PbCd3Se3S (Cm)

This crystal was built from PbCd3S4 (Cm; itself made from CdS by substitution) by replacing 75% of the S by Se in an ordered pattern.

How was it computed?
r2SCAN: meta-GGA DFT (our DFT code), gave the structure
HSE06: hybrid DFT (our DFT code), relaxed for itself
PBEsol: plane-wave DFT (our DFT code), relaxed for itself

Computing times, on virtual CPUs of a shared AMD EPYC server
Method | k-points | One run
r2SCAN (our DFT code) | 6×4×6 | 2.5 min on 1 CPU
PBEsol (our DFT code) | 6×4×6 | 94 s on 1 CPU
GLLB-SC (GPAW) | 6×4×6 | not given
HSE06 (our DFT code) | 4×3×4 | 2.2 min on 2 CPUs
DD-r2SCANH (our DFT code) | 3×3×3 | 81 s on 2 CPUs
One run is the wall time to compute the 8-atom cell from scratch, at fixed geometry with those k-points, plus any analysis of its bands, orbitals and charges, which differs between methods. One run of DD-r2SCANH (our DFT code) leaves out the run for its permittivity. Semilocal runs correct the energies, forces and stresses of HSE06 (our DFT code) for a coarse k-mesh, and a single run's time leaves them out.

Spin-orbit coupling is left out of the properties listed below, though the crystal holds Pb. The formation energy's elemental references include the S8 molecule. The HSE06 k-mesh is coarse, which can put its gap about 0.05 eV off.

Where are the atoms?
The crystal is monoclinic (Cm). Its primitive cell in fractional coordinates:
a, b, c = 4.391, 7.191, 8.984 Å; α, β, γ = 121.8°, 104.14°, 90°
Se 0.9503 0.314 0.9006
Se 0.2093 0.8504 0.4185
Se 0.6679 0.2826 0.3357
S 0.4132 0.7427 0.8264
Cd 0.7675 0.0889 0.535
Cd 0.2391 0.5316 0.4783
Cd 0.4854 0.1615 0.9707
Pb 0.0213 0.7823 0.0427

Pb has 2 S at 2.80 and 2 Se at 2.89 to 3.04 Å.

What is known of its stability?
At 0 K, PBEsol finds no imaginary vibration at the zone centre, though HSE06 finds almost no stiffness against one strain.

What does the calculation predict?
Property | r2SCAN | HSE06 | PBEsol
Band gap (eV) | 1.51 | 1.78 | 1.11
Formation energy (eV/atom) | −0.680 | −0.651 | −0.497
Volume per atom (Å³) | 28.86 | 29.33 | 27.79
Bulk modulus (GPa) | 34 | n/a | 36
Harmonic-mean electron mass (m_e) | 0.390 | n/a | n/a
Harmonic-mean hole mass (m_e) | 0.88 | n/a | n/a

In r2SCAN the gap is indirect; the valence edge is mainly Se p and S p. The hybrid DD-r2SCANH in our DFT code disagrees on the band gap, giving 2.23 eV.